Relaxed structures: Si3C

Films of Si3C with (100) faces were cut to different thicknesses. Each has the bulk's composition, and bare surfaces. The in-plane lattice was held at the bulk's, and all atoms relaxed.

Si3C (Pmn21), relaxed in PBEsol (GPAW):
{"group": "Pmn2_1", "cell": {"a": 3.36, "b": 5.776, "c": 6.05}, "sites": [["C", "2a", 0, 0.2961, 0.6658], ["Si", "2a", 0, 0.2013, 0.3643], ["Si", "2a", 0, 0.6295, 0.6621], ["Si", "2a", 0, 0.7965, 0.3078]]}

The (100) surface of Si3C (Pmn21), 5.0 Å film, relaxed in PBEsol (GPAW):
12
Lattice="5.7757 0 0 0 6.0503 0 0 0 16.3493" pbc="T T F"
Si 3.516 5.006 6.508
Si 1.16 0.819 6.729
C 1.748 5.172 6.66
Si 4.661 0.902 6.903
C 4.038 2.107 8.175
Si 2.191 2.252 8.175
Si 4.644 3.855 8.175
Si 1.163 4.291 8.175
Si 4.661 0.902 9.446
Si 1.16 0.819 9.621
C 1.748 5.172 9.689
Si 3.516 5.006 9.841

The (100) surface of Si3C (Pmn21), 6.7 Å film, relaxed in PBEsol (GPAW):
16
Lattice="5.7757 0 0 0 6.0503 0 0 0 18.024" pbc="T T F"
Si 4.594 1.229 6.464
Si 3.613 5.2 6.738
C 1.84 5.122 6.77
Si 0.973 0.648 6.905
C 4.07 1.993 8.172
Si 2.192 2.088 8.191
Si 4.68 3.759 8.168
Si 1.205 4.163 8.222
Si 4.571 1.138 9.802
Si 3.584 5.113 9.833
Si 1.096 0.734 9.856
C 1.706 5.018 9.852
Si 4.802 3.673 11.119
C 3.935 2.097 11.254
Si 2.162 2.175 11.286
Si 1.182 4.254 11.56

The (100) surface of Si3C (Pmn21), 8.4 Å film, relaxed in PBEsol (GPAW):
20
Lattice="5.7757 0 0 0 6.0503 0 0 0 19.6986" pbc="T T F"
Si 4.554 1.243 6.501
C 1.819 5.131 6.747
Si 3.597 5.182 6.7
Si 0.978 0.672 6.85
Si 2.193 2.098 8.146
Si 4.668 3.76 8.136
C 4.069 1.986 8.247
Si 1.207 4.188 8.217
Si 1.154 0.79 9.849
Si 4.608 1.114 9.849
C 1.735 5.039 9.849
Si 3.644 5.043 9.849
C 4.069 1.986 11.451
Si 1.207 4.188 11.482
Si 2.193 2.098 11.553
Si 4.668 3.76 11.562
Si 0.978 0.672 12.849
C 1.819 5.131 12.952
Si 3.597 5.182 12.999
Si 4.554 1.243 13.197

The (100) surface of Si3C (Pmn21), 10.0 Å film, relaxed in PBEsol (GPAW):
24
Lattice="5.7757 0 0 0 6.0503 0 0 0 21.3733" pbc="T T F"
Si 4.57 1.253 6.533
C 1.815 5.123 6.793
Si 3.593 5.211 6.77
Si 0.981 0.664 6.906
Si 2.205 2.105 8.149
Si 4.68 3.757 8.124
C 4.078 1.998 8.275
Si 1.204 4.178 8.254
Si 1.152 0.787 9.82
Si 3.639 5.058 9.81
Si 4.598 1.133 9.878
C 1.724 5.035 9.893
C 4.052 2.01 11.48
Si 1.177 4.158 11.495
Si 2.136 2.033 11.563
Si 4.624 3.812 11.553
Si 4.572 1.152 13.119
C 1.698 5.024 13.098
Si 1.096 0.732 13.249
Si 3.571 5.13 13.225
Si 4.795 3.689 14.468
C 3.961 2.097 14.58
Si 2.183 2.186 14.603
Si 1.206 4.278 14.84
